Relaxed structures: Ge2ZrNbO6

In Ge2ZrNbO6, every Ge atom was replaced by Sn or Pb. Each began in the structure of Ge2ZrNbO6, and the atoms and the lattice relaxed within its symmetry.

Sn2ZrNbO6 (Pmm2), held on the lattice of Ge2ZrNbO6, relaxed in PBEsol (VASP):
{"group": "Pmm2", "cell": {"a": 3.969, "b": 7.979, "c": 4.238}, "sites": [["Nb", "1c", 0.5, 0, 0.4141], ["O", "1a", 0, 0, 0.5172], ["O", "1b", 0, 0.5, 0.5418], ["O", "1c", 0.5, 0, 0.9847], ["O", "1d", 0.5, 0.5, 0.9638], ["O", "2h", 0.5, 0.245, 0.5359], ["Sn", "2g", 0, 0.2562, 0.8522], ["Zr", "1d", 0.5, 0.5, 0.4218]]}
